Relaxed structures: Ag2Cu5

In Ag2Cu5, every Cu atom was replaced by Ni, Rh or Ir. Each began in the structure of Ag2Cu5, and the atoms and the lattice relaxed within its symmetry.

Ag2Cu5 (I4/mmm), relaxed in r2SCAN+rVV10:
{"group": "I4/mmm", "cell": {"a": 2.772, "c": 23.582}, "sites": [["Ag", "4e", 0, 0, 0.2958], ["Cu", "2a", 0, 0, 0], ["Cu", "4e", 0, 0, 0.1259], ["Cu", "4e", 0, 0, 0.437]]}

Ag2Ni5 (I4/mmm), spin-polarized, relaxed in r2SCAN+rVV10:
{"group": "I4/mmm", "cell": {"a": 2.625, "c": 24.957}, "sites": [["Ag", "4e", 0, 0, 0.2958], ["Ni", "2a", 0, 0, 0], ["Ni", "4e", 0, 0, 0.125], ["Ni", "4e", 0, 0, 0.4363]]}

Ag2Rh5 (I4/mmm), relaxed in PBEsol:
{"group": "I4/mmm", "cell": {"a": 2.703, "c": 27.524}, "sites": [["Ag", "4e", 0, 0, 0.2895], ["Rh", "2a", 0, 0, 0], ["Rh", "4e", 0, 0, 0.1343], ["Rh", "4e", 0, 0, 0.4312]]}

Ag2Rh5 (I4/mmm), relaxed in r2SCAN+rVV10:
{"group": "I4/mmm", "cell": {"a": 2.71, "c": 27.621}, "sites": [["Ag", "4e", 0, 0, 0.2897], ["Rh", "2a", 0, 0, 0], ["Rh", "4e", 0, 0, 0.1339], ["Rh", "4e", 0, 0, 0.4313]]}

Ag2Rh5 (I4/mmm), relaxed in HSE06:
{"group": "I4/mmm", "cell": {"a": 2.714, "c": 27.766}, "sites": [["Ag", "4e", 0, 0, 0.2907], ["Rh", "2a", 0, 0, 0], ["Rh", "4e", 0, 0, 0.1322], ["Rh", "4e", 0, 0, 0.4318]]}

Ag2Ir5 (I4/mmm), relaxed in PBEsol:
{"group": "I4/mmm", "cell": {"a": 2.725, "c": 27.799}, "sites": [["Ag", "4e", 0, 0, 0.2889], ["Ir", "2a", 0, 0, 0], ["Ir", "4e", 0, 0, 0.1349], ["Ir", "4e", 0, 0, 0.4305]]}

Ag2Ir5 (I4/mmm), relaxed in r2SCAN+rVV10:
{"group": "I4/mmm", "cell": {"a": 2.728, "c": 27.913}, "sites": [["Ag", "4e", 0, 0, 0.289], ["Ir", "2a", 0, 0, 0], ["Ir", "4e", 0, 0, 0.1344], ["Ir", "4e", 0, 0, 0.4307]]}

Ag2Ir5 (I4/mmm), relaxed in HSE06:
{"group": "I4/mmm", "cell": {"a": 2.727, "c": 28.071}, "sites": [["Ag", "4e", 0, 0, 0.2901], ["Ir", "2a", 0, 0, 0], ["Ir", "4e", 0, 0, 0.1328], ["Ir", "4e", 0, 0, 0.4311]]}

Ag2Ir5 (I4/mmm), held on the lattice of Ag2Cu5, relaxed in r2SCAN:
{"group": "I4/mmm", "cell": {"a": 2.785, "c": 23.713}, "sites": [["Ag", "4e", 0, 0, 0.2849], ["Ir", "2a", 0, 0, 0], ["Ir", "4e", 0, 0, 0.1419], ["Ir", "4e", 0, 0, 0.4269]]}

Ag2Ir5 (I4/mmm), held on the lattice of Ag2Cu5, relaxed in PBEsol:
{"group": "I4/mmm", "cell": {"a": 2.755, "c": 23.759}, "sites": [["Ag", "4e", 0, 0, 0.2849], ["Ir", "2a", 0, 0, 0], ["Ir", "4e", 0, 0, 0.1422], ["Ir", "4e", 0, 0, 0.4269]]}

Ag2Ir5 (I4/mmm), held on the lattice of Ag2Cu5, relaxed in r2SCAN+rVV10:
{"group": "I4/mmm", "cell": {"a": 2.771, "c": 23.586}, "sites": [["Ag", "4e", 0, 0, 0.2847], ["Ir", "2a", 0, 0, 0], ["Ir", "4e", 0, 0, 0.1422], ["Ir", "4e", 0, 0, 0.4268]]}

Ag2Ir5 (I4/mmm), held on the lattice of Ag2Cu5, relaxed in HSE06:
{"group": "I4/mmm", "cell": {"a": 2.833, "c": 23.873}, "sites": [["Ag", "4e", 0, 0, 0.2857], ["Ir", "2a", 0, 0, 0], ["Ir", "4e", 0, 0, 0.1401], ["Ir", "4e", 0, 0, 0.427]]}
